Orthorhombic Pb2MgZnS4 from first principles

This crystal was derived from Pb2CdZnSe4 (Pmmm; itself made from PbCdTe2 by substitution) by replacing Cd by Mg, then replacing Se by S.

How was it computed?
Structure relaxed by r2SCAN in the program VASP. Relaxed separately: PBEsol (VASP) and the machine-learned potential SevenNet-0.

Computing times, on virtual CPUs of a shared Intel Xeon server
Method | k-points | One run
r2SCAN (VASP) | 10×7×5 | not given
r2SCAN (GPAW) | 10×7×5 | 4.9 min on 8 CPUs
PBEsol (VASP) | 10×7×5 | not given
OFR2 (VASP) | 10×7×5 | not given
r2SCAN+rVV10 (VASP) | 10×7×5 | not given
HSE06 (VASP) | 8×6×4 | not given
SevenNet-0 | n/a | under 1 s on 1 CPU
One run is the wall time to compute the 8-atom cell from scratch, at fixed geometry with those k-points, plus any analysis of its bands, orbitals and charges, which differs between methods. HSE06 (VASP) takes its exact exchange from every second k-point along each axis.

A machine-learned potential finds that this structure, once disturbed, distorts and gains at least 138 meV per atom. The formation energy's elemental references include the S8 molecule. The density of states is a broadened average over interpolated bands, and can be 20% or more from the value at the Fermi level itself.

What does the calculation predict?
Property | Method and value
Formation energy (eV/atom) | r2SCAN gives −0.700, PBEsol gives −0.587, SevenNet-0 gives −0.571
Volume per atom (Å³) | r2SCAN gives 22.36, PBEsol gives 21.71, SevenNet-0 gives 22.88
Density of states at E_F (states/eV per atom) | r2SCAN gives 0.11, PBEsol gives 0.15

It has no band gap in r2SCAN, and the states at the Fermi level are mainly S p and Pb s. It has none in HSE06 either.

What is known of its stability?
At 0 K, SevenNet-0 finds it unstable, with imaginary vibration at the zone centre (down to 160i cm⁻¹).

Where are the atoms?
Orthorhombic, Pmmm (No. 47), with a = 3.989 Å, b = 5.620 Å, c = 7.978 Å
Zn 1a (0, 0, 0)
S 1e (0, 1/2, 0), 2s (1/2, 0, 0.247), 1g (0, 1/2, 1/2)
Mg 1c (0, 0, 1/2)
Pb 2t (1/2, 1/2, 0.248)